Relaxed structures: GeSiO4

In GeSiO4, every Ge atom was replaced by Ti, Sn or Hf. Each began in the structure of GeSiO4, and the atoms and the lattice relaxed within its symmetry.

SnSiO4 (P63mc), held on the lattice of GeSiO4, relaxed in PBE (VASP):
{"group": "P6_3mc", "cell": {"a": 5.463, "c": 8.915}, "sites": [["O", "2b", "1/3", "2/3", 0.2646], ["O", "6c", 0.0277, 0.5138, 0.4956], ["Si", "2b", "1/3", "2/3", 0.437], ["Sn", "2b", "1/3", "2/3", 0.0616]]}
